Relaxed structures from a DFT study of interstitial Si in BP (F-43m)

They can include metastable forms, forms that only their symmetry keeps from distorting, and reference structures, such as a clean host or a free molecule. Many lattices were held, and may come from another functional.

A supercell with the defect (32 B, 32 P and 1 Si atoms, charge +2), relaxed in r2SCAN:
65
Lattice="0 9.0641 0 -9.0641 0 0 0 0 9.0641" pbc="T T T"
B -6.767 2.297 0.033
B -2.3 2.288 0.023
B -4.524 4.54 0
B -0.022 4.566 0.023
B -6.776 6.764 0.023
B -2.274 6.79 0
B -4.498 9.042 0.023
B -0.031 9.032 0.033
P -1.139 3.405 1.141
P -3.399 5.665 1.136
P -5.658 7.924 1.141
P -3.399 1.133 1.151
P -5.632 3.432 1.167
P -7.931 5.665 1.151
P -1.166 7.898 1.167
P -7.931 1.133 1.27
B -2.274 0.001 2.275
B -4.524 2.265 2.275
B -0.022 2.288 2.301
B -6.799 4.54 2.275
B -2.269 4.535 2.271
B -9.063 6.79 2.275
B -4.528 6.794 2.271
B -6.776 9.042 2.301
P -5.648 1.133 3.4
P -1.15 1.133 3.4
P -7.931 3.416 3.4
P -3.399 3.401 3.4
P -5.663 5.665 3.4
P -1.135 5.665 3.4
P -7.931 7.914 3.4
P -3.399 7.929 3.4
B -4.524 0.001 4.525
B -6.776 2.288 4.499
B -2.274 2.265 4.525
B -9.063 4.54 4.525
B -4.528 4.535 4.53
B -6.799 6.79 4.525
B -2.269 6.794 4.53
B -0.022 9.042 4.499
P -7.931 1.133 5.53
P -3.399 1.133 5.649
P -1.166 3.432 5.633
P -7.931 5.665 5.649
P -5.632 7.898 5.633
P -5.658 3.405 5.66
P -3.399 5.665 5.664
P -1.139 7.924 5.66
B -4.498 2.288 6.777
B -0.032 2.297 6.768
B -2.274 4.54 6.8
B -6.776 4.566 6.777
B -4.524 6.79 6.8
B -0.022 6.764 6.777
B -6.766 9.032 6.768
B -2.3 9.042 6.777
Si -7.931 1.133 7.932
P -5.529 1.133 7.932
P -1.269 1.133 7.932
P -3.399 3.416 7.932
P -7.931 3.534 7.932
P -5.648 5.665 7.932
P -1.15 5.665 7.932
P -7.931 7.795 7.932
P -3.399 7.914 7.932

A supercell with the defect (108 B, 108 P and 1 Si atoms, charge +2), relaxed in r2SCAN:
217
Lattice="0 13.5962 0 -13.5962 0 0 0 0 13.5962" pbc="T T T"
B -11.296 2.3 0.035
B -6.792 2.269 0.003
B -2.31 2.292 0.021
B -4.54 4.542 0.003
B -0.025 4.58 0.025
B -11.327 6.805 0.003
B -6.795 6.801 0
B -2.276 6.806 0.003
B -9.054 9.056 0.003
B -4.535 9.061 0
B -0.002 9.058 0.002
B -11.304 11.286 0.021
B -6.79 11.321 0.003
B -9.016 13.571 0.025
B -4.538 13.594 0.002
B -0.031 13.565 0.031
P -7.911 1.136 1.148
P -3.418 1.13 1.146
P -5.665 3.403 1.137
P -1.142 3.41 1.142
P -12.46 5.685 1.148
P -7.924 5.672 1.137
P -3.404 5.669 1.135
P -10.193 7.931 1.137
P -5.665 7.931 1.136
P -1.137 7.93 1.137
P -12.466 10.178 1.146
P -7.927 10.192 1.135
P -3.406 10.19 1.136
P -10.186 12.454 1.142
P -5.666 12.459 1.137
P -10.159 3.437 1.177
P -1.168 12.428 1.168
P -12.46 1.136 1.279
B -2.277 0.005 2.277
B -9.05 2.263 2.28
B -4.539 2.27 2.274
B -0.021 2.292 2.31
B -11.333 4.546 2.28
B -6.796 4.535 2.268
B -2.273 4.54 2.273
B -9.062 6.8 2.268
B -4.533 6.8 2.268
B -0.003 6.806 2.275
B -11.326 9.057 2.274
B -6.796 9.063 2.268
B -2.268 9.063 2.268
B -13.591 11.319 2.277
B -9.056 11.323 2.273
B -4.533 11.328 2.268
B -11.304 13.575 2.31
B -6.79 13.593 2.275
P -10.182 1.136 3.419
P -5.665 1.132 3.407
P -1.146 1.13 3.418
P -12.46 3.414 3.419
P -7.923 3.403 3.407
P -3.404 3.401 3.404
P -10.194 5.673 3.407
P -5.665 5.667 3.401
P -1.135 5.67 3.404
P -12.464 7.931 3.407
P -7.929 7.931 3.401
P -3.401 7.931 3.401
P -10.195 10.192 3.404
P -5.665 10.195 3.401
P -1.136 10.19 3.406
P -12.466 12.45 3.418
P -7.927 12.461 3.404
P -3.406 12.46 3.406
B -4.535 0 4.535
B -11.327 2.269 4.538
B -6.794 2.268 4.536
B -2.275 2.27 4.539
B -9.062 4.535 4.534
B -4.534 4.535 4.534
B -0.003 4.542 4.54
B -11.329 6.802 4.536
B -6.797 6.799 4.533
B -2.268 6.8 4.533
B -9.061 9.062 4.534
B -4.533 9.063 4.533
B 0 9.061 4.535
B -11.326 11.322 4.539
B -6.796 11.328 4.533
B -2.268 11.328 4.533
B -9.054 13.593 4.54
B -0.002 13.594 4.538
P -12.463 1.133 5.665
P -7.924 1.132 5.666
P -3.407 1.132 5.665
P -10.193 3.403 5.666
P -5.666 3.401 5.666
P -1.137 3.403 5.665
P -12.464 5.672 5.666
P -7.929 5.667 5.666
P -3.402 5.667 5.665
P -10.195 7.931 5.666
P -5.665 7.931 5.665
P -1.136 7.931 5.665
P -12.464 10.189 5.665
P -7.929 10.195 5.665
P -3.401 10.195 5.665
P -10.193 12.459 5.665
P -5.665 12.46 5.665
P -1.137 12.459 5.666
B -6.795 0 6.795
B -9.056 2.269 6.791
B -4.536 2.268 6.794
B -0.003 2.269 6.791
B -11.327 4.541 6.791
B -6.797 4.535 6.796
B -2.268 4.535 6.796
B -9.061 6.8 6.796
B -4.533 6.799 6.797
B 0 6.801 6.795
B -11.329 9.06 6.794
B -6.797 9.063 6.797
B -2.268 9.063 6.796
B -9.062 11.328 6.796
B -4.533 11.328 6.796
B -0.003 11.321 6.79
B -11.327 13.594 6.791
B -2.276 13.593 6.79
P -10.184 1.129 7.913
P -5.666 1.132 7.924
P -1.148 1.136 7.911
P -12.468 3.412 7.913
P -7.928 3.4 7.927
P -3.407 3.403 7.923
P -10.196 5.669 7.927
P -5.666 5.667 7.929
P -1.137 5.672 7.924
P -12.464 7.93 7.924
P -7.929 7.93 7.929
P -3.402 7.931 7.929
P -10.194 10.189 7.923
P -5.665 10.195 7.929
P -1.135 10.192 7.927
P -12.46 12.448 7.911
P -7.924 12.459 7.924
P -3.404 12.461 7.927
B -11.308 2.289 9.022
B -2.28 2.263 9.05
B -11.333 11.316 9.05
B -0.025 13.571 9.016
B -9.052 0.002 9.052
B -6.791 2.269 9.056
B -13.594 4.544 9.052
B -9.058 4.538 9.058
B -4.534 4.535 9.061
B -11.327 6.805 9.056
B -6.797 6.8 9.061
B -2.268 6.8 9.061
B -9.062 9.062 9.061
B -4.534 9.062 9.061
B -0.003 9.056 9.054
B -6.796 11.328 9.061
B -2.273 11.323 9.056
B -4.54 13.593 9.054
P -12.467 1.129 10.053
P -7.913 1.129 10.184
P -3.419 1.136 10.182
P -10.19 3.406 10.19
P -5.666 3.403 10.193
P -1.177 3.437 10.159
P -12.468 5.683 10.184
P -7.928 5.669 10.196
P -3.407 5.673 10.194
P -10.193 7.93 10.193
P -5.666 7.931 10.195
P -1.137 7.931 10.193
P -12.46 10.177 10.182
P -7.923 10.189 10.194
P -3.404 10.192 10.195
P -10.159 12.419 10.159
P -5.665 12.459 10.193
P -1.142 12.454 10.186
B -9.022 2.289 11.308
B -4.538 2.269 11.327
B -0.035 2.3 11.296
B -6.791 4.541 11.327
B -2.28 4.546 11.333
B -11.308 4.574 11.308
B -9.056 6.805 11.327
B -4.536 6.802 11.329
B -0.003 6.805 11.327
B -11.327 9.058 11.327
B -6.794 9.06 11.329
B -2.275 9.057 11.326
B -9.05 11.316 11.333
B -4.539 11.322 11.326
B -0.021 11.286 11.304
B -11.296 13.561 11.296
B -6.792 13.594 11.327
B -2.31 13.575 11.304
Si -12.462 1.134 12.462
P -10.053 1.129 12.467
P -5.666 1.133 12.463
P -1.279 1.136 12.46
P -7.913 3.412 12.467
P -3.419 3.414 12.46
P -12.467 3.543 12.467
P -10.184 5.683 12.467
P -5.666 5.672 12.464
P -1.148 5.685 12.46
P -12.463 7.931 12.463
P -7.924 7.93 12.464
P -3.407 7.931 12.464
P -10.182 10.177 12.46
P -5.665 10.189 12.464
P -1.146 10.178 12.466
P -12.46 12.317 12.46
P -7.911 12.448 12.46
P -3.418 12.45 12.466
B -9.052 4.544 13.594
B -2.277 11.319 13.591

A supercell with the defect (32 B, 32 P and 1 Si atoms, charge +2), relaxed in HSE06 with r2SCAN's correction to the forces for the k-mesh:
65
Lattice="0 9.0329 0 -9.0329 0 0 0 0 9.0329" pbc="T T T"
B -6.739 2.294 0.033
B -2.291 2.282 0.021
B -0.022 4.553 0.022
B -6.75 6.742 0.021
B -4.48 9.011 0.022
B -0.032 9.001 0.032
P -3.388 1.128 1.147
P -1.137 3.393 1.137
P -7.905 5.644 1.147
P -3.389 5.644 1.132
P -5.64 7.896 1.137
P -5.613 3.419 1.164
P -1.164 7.869 1.163
P -7.905 1.128 1.267
B -2.265 0.002 2.264
B -4.507 2.258 2.265
B -0.021 2.282 2.291
B -6.775 4.526 2.265
B -2.261 4.521 2.26
B -9.031 6.768 2.264
B -4.511 6.772 2.26
B -6.75 9.011 2.291
P -5.63 1.128 3.389
P -1.148 1.128 3.388
P -7.905 3.403 3.389
P -3.389 3.388 3.389
P -5.645 5.644 3.389
P -1.133 5.644 3.388
P -7.905 7.885 3.388
P -3.389 7.9 3.388
B -4.507 0.002 4.507
B -6.751 2.282 4.481
B -2.265 2.258 4.507
B -9.031 4.525 4.507
B -4.512 4.521 4.512
B -6.775 6.768 4.507
B -2.26 6.772 4.511
B -0.022 9.011 4.479
P -7.906 1.127 5.509
P -3.389 1.128 5.63
P -5.641 3.392 5.641
P -1.164 3.419 5.613
P -7.905 5.644 5.63
P -3.389 5.644 5.644
P -5.613 7.868 5.613
P -1.137 7.896 5.64
B -0.033 2.294 6.739
B -6.739 9 6.739
B -4.481 2.282 6.751
B -2.265 4.526 6.775
B -6.751 4.552 6.751
B -0.021 6.742 6.75
B -4.507 6.768 6.775
B -2.291 9.011 6.75
Si -7.903 1.129 7.903
P -5.51 1.127 7.906
P -1.267 1.128 7.905
P -3.389 3.403 7.905
P -7.906 3.523 7.906
P -5.63 5.644 7.905
P -1.148 5.645 7.905
P -7.905 7.766 7.905
P -3.388 7.885 7.905
B -4.507 4.525 9.031
B -2.264 6.768 9.03

A supercell with the defect (32 B, 32 P and 1 Si atoms, charge +2), relaxed in PBEsol with r2SCAN's correction to the forces for the k-mesh:
65
Lattice="0 9.0421 0 -9.0421 0 0 0 0 9.0421" pbc="T T T"
B -6.748 2.294 0.031
B -2.295 2.284 0.022
B -0.022 4.557 0.022
B -6.758 6.747 0.022
B -4.485 9.02 0.022
B -0.031 9.011 0.03
P -3.392 1.129 1.149
P -1.139 3.395 1.138
P -7.913 5.65 1.149
P -3.392 5.65 1.134
P -5.647 7.903 1.138
P -5.619 3.423 1.164
P -1.165 7.876 1.165
P -7.913 1.129 1.272
B -2.267 0.002 2.267
B -4.512 2.26 2.267
B -0.022 2.284 2.294
B -6.782 4.53 2.267
B -2.263 4.526 2.263
B -9.04 6.775 2.267
B -4.516 6.779 2.263
B -6.758 9.02 2.294
P -5.635 1.129 3.392
P -1.149 1.129 3.392
P -7.913 3.406 3.392
P -3.392 3.392 3.392
P -5.65 5.65 3.392
P -1.134 5.65 3.392
P -7.913 7.893 3.392
P -3.392 7.908 3.392
B -4.512 0.003 4.511
B -6.757 2.285 4.484
B -2.267 2.26 4.511
B -9.039 4.53 4.511
B -4.516 4.526 4.516
B -6.782 6.775 4.511
B -2.263 6.779 4.516
B -0.022 9.02 4.485
P -7.913 1.129 5.511
P -3.392 1.129 5.635
P -5.646 3.396 5.646
P -1.164 3.423 5.619
P -3.392 5.65 5.65
P -7.913 5.65 5.635
P -5.619 7.878 5.619
P -1.139 7.903 5.646
B -0.032 2.294 6.748
B -6.748 9.01 6.748
B -4.484 2.285 6.757
B -2.267 4.53 6.781
B -6.757 4.558 6.757
B -0.022 6.747 6.757
B -4.512 6.775 6.781
B -2.294 9.02 6.757
Si -7.911 1.131 7.91
P -5.512 1.129 7.913
P -1.272 1.129 7.913
P -3.392 3.406 7.913
P -7.913 3.53 7.913
P -1.149 5.65 7.913
P -5.635 5.65 7.913
P -7.913 7.77 7.913
P -3.392 7.893 7.913
B -4.512 4.53 9.039
B -2.267 6.775 9.039
